Computed properties of LaTaFe4Si4 (C2/m)

This crystal was built from LaZrFe4Si4 (C2/m; itself made from Fe2ZrSi2 by substitution) by replacing Zr by Ta.

Structure relaxed by PBE in the program VASP. Also run on that structure: r2SCAN+rVV10 (VASP). Relaxed separately: the machine-learned potential SevenNet-0.

Computing times, on virtual CPUs of a shared server
Method | k-points | One run
PBE (VASP) | 8×8×4 | 2.2 min on 6 CPUs
r2SCAN+rVV10 (VASP) | 8×8×4 | 5.5 min on 8 CPUs
SevenNet-0 | n/a | under 1 s on 1 CPU
One run is the wall time to compute the 10-atom cell from scratch, at fixed geometry with those k-points, plus any analysis of its bands, orbitals and charges, which differs between methods.

The density of states is a broadened average over interpolated bands, and can be 20% or more from the value at the Fermi level itself. The properties listed below are for a state with no moment on Fe.

Monoclinic, C2/m (No. 12), with a = 10.163 Å, b = 3.913 Å, c = 7.831 Å, β = 112.0°
Si 4i (0.3647, 0, 0.193), 4i (0.6235, 0, 0.323)
Fe 4i (0.2477, 0, 0.382), 4i (0.7488, 0, 0.131)
Ta 2c (0, 0, 1/2)
La 2a (0, 0, 0)

Method | Formation energy (eV/atom) | Volume per atom (Å³) | Bulk modulus (GPa) | Density of states at E_F (states/eV per atom)
PBE | −0.427 | 14.43 | n/a | 0.84
SevenNet-0 | −0.535 | 14.37 | 178 | n/a
r2SCAN+rVV10 | n/a | n/a | n/a | 0.70

It has no band gap in PBE, and the states at the Fermi level are mainly Fe d.

At 0 K, SevenNet-0 finds no imaginary vibration in a supercell of 80 atoms.